Relaxed structures: ZrTi3Si4

Biaxial strain was applied to ZrTi3Si4 in the (100) plane. Positive strain is tensile. Indices refer to the conventional cell of the ordered crystal (Pm). The atoms and the rest of the lattice relaxed, so that the only stress is the imposed one.

ZrTi3Si4 (Pm), relaxed in PBEsol (VASP):
{"group": "Pm", "cell": {"a": 8.306, "b": 3.663, "c": 8.314, "beta": 105.06}, "sites": [["Si", "1a", 0.1889, 0, 0.1606], ["Si", "1a", 0.338, 0, 0.7953], ["Si", "1a", 0.7136, 0, 0.6547], ["Si", "1a", 0.8454, 0, 0.3015], ["Si", "1b", 0.148, 0.5, 0.6953], ["Si", "1b", 0.2947, 0.5, 0.3431], ["Si", "1b", 0.6613, 0.5, 0.2019], ["Si", "1b", 0.8076, 0.5, 0.8483], ["Ti", "1a", 0.0256, 0, 0.8492], ["Ti", "1a", 0.1483, 0, 0.4756], ["Ti", "1a", 0.5241, 0, 0.3476], ["Ti", "1a", 0.6553, 0, 0.9757], ["Ti", "1b", 0.8493, 0.5, 0.5211], ["Ti", "1b", 0.9738, 0.5, 0.1548], ["Zr", "1b", 0.3461, 0.5, 0.0252], ["Zr", "1b", 0.48, 0.5, 0.6503]]}

ZrTi3Si4 (Pm), +1% biaxial strain in the (100) plane, relaxed in PBEsol (VASP):
{"group": "Pm", "cell": {"a": 8.264, "b": 3.7, "c": 8.398, "beta": 105.25}, "sites": [["Si", "1a", 0.1893, 0, 0.1611], ["Si", "1a", 0.3386, 0, 0.796], ["Si", "1a", 0.7136, 0, 0.6551], ["Si", "1a", 0.8456, 0, 0.3018], ["Si", "1b", 0.1477, 0.5, 0.6949], ["Si", "1b", 0.295, 0.5, 0.3425], ["Si", "1b", 0.6612, 0.5, 0.2017], ["Si", "1b", 0.8076, 0.5, 0.8481], ["Ti", "1a", 0.026, 0, 0.8494], ["Ti", "1a", 0.1499, 0, 0.4762], ["Ti", "1a", 0.5245, 0, 0.3477], ["Ti", "1a", 0.6566, 0, 0.9763], ["Ti", "1b", 0.8476, 0.5, 0.5202], ["Ti", "1b", 0.9734, 0.5, 0.1547], ["Zr", "1b", 0.3445, 0.5, 0.0244], ["Zr", "1b", 0.4791, 0.5, 0.6502]]}

ZrTi3Si4 (Pm), +2% biaxial strain in the (100) plane, relaxed in PBEsol (VASP):
{"group": "Pm", "cell": {"a": 8.225, "b": 3.736, "c": 8.481, "beta": 105.43}, "sites": [["Si", "1a", 0.1897, 0, 0.1615], ["Si", "1a", 0.3392, 0, 0.7967], ["Si", "1a", 0.7136, 0, 0.6553], ["Si", "1a", 0.8457, 0, 0.302], ["Si", "1b", 0.1474, 0.5, 0.6946], ["Si", "1b", 0.2952, 0.5, 0.3419], ["Si", "1b", 0.6611, 0.5, 0.2015], ["Si", "1b", 0.8075, 0.5, 0.8482], ["Ti", "1a", 0.0263, 0, 0.8497], ["Ti", "1a", 0.1515, 0, 0.4766], ["Ti", "1a", 0.5248, 0, 0.3479], ["Ti", "1a", 0.6577, 0, 0.9768], ["Ti", "1b", 0.846, 0.5, 0.5193], ["Ti", "1b", 0.973, 0.5, 0.1545], ["Zr", "1b", 0.343, 0.5, 0.0236], ["Zr", "1b", 0.4784, 0.5, 0.65]]}

ZrTi3Si4 (Pm), +3% biaxial strain in the (100) plane, relaxed in PBEsol (VASP):
{"group": "Pm", "cell": {"a": 8.189, "b": 3.773, "c": 8.564, "beta": 105.63}, "sites": [["Si", "1a", 0.1902, 0, 0.1618], ["Si", "1a", 0.3396, 0, 0.7973], ["Si", "1a", 0.7135, 0, 0.6555], ["Si", "1a", 0.8458, 0, 0.3021], ["Si", "1b", 0.147, 0.5, 0.6944], ["Si", "1b", 0.2955, 0.5, 0.3415], ["Si", "1b", 0.661, 0.5, 0.2014], ["Si", "1b", 0.8075, 0.5, 0.8482], ["Ti", "1a", 0.0265, 0, 0.8502], ["Ti", "1a", 0.1529, 0, 0.477], ["Ti", "1a", 0.5251, 0, 0.3481], ["Ti", "1a", 0.6588, 0, 0.9772], ["Ti", "1b", 0.8445, 0.5, 0.5184], ["Ti", "1b", 0.9727, 0.5, 0.1542], ["Zr", "1b", 0.3416, 0.5, 0.0229], ["Zr", "1b", 0.4777, 0.5, 0.6499]]}

ZrTi3Si4 (Pm), +3% biaxial strain in the (100) plane, other dimensions held, relaxed in PBEsol (VASP):
{"group": "Pm", "cell": {"a": 8.323, "b": 3.773, "c": 8.564, "beta": 105.49}, "sites": [["Si", "1a", 0.19, 0, 0.1612], ["Si", "1a", 0.3391, 0, 0.7967], ["Si", "1a", 0.7131, 0, 0.6553], ["Si", "1a", 0.8456, 0, 0.302], ["Si", "1b", 0.1476, 0.5, 0.6946], ["Si", "1b", 0.2954, 0.5, 0.3419], ["Si", "1b", 0.6613, 0.5, 0.2016], ["Si", "1b", 0.8072, 0.5, 0.8483], ["Ti", "1a", 0.0261, 0, 0.8492], ["Ti", "1a", 0.1515, 0, 0.4762], ["Ti", "1a", 0.5249, 0, 0.3476], ["Ti", "1a", 0.6577, 0, 0.9767], ["Ti", "1b", 0.846, 0.5, 0.5197], ["Ti", "1b", 0.9732, 0.5, 0.1548], ["Zr", "1b", 0.3431, 0.5, 0.0238], ["Zr", "1b", 0.4782, 0.5, 0.6504]]}
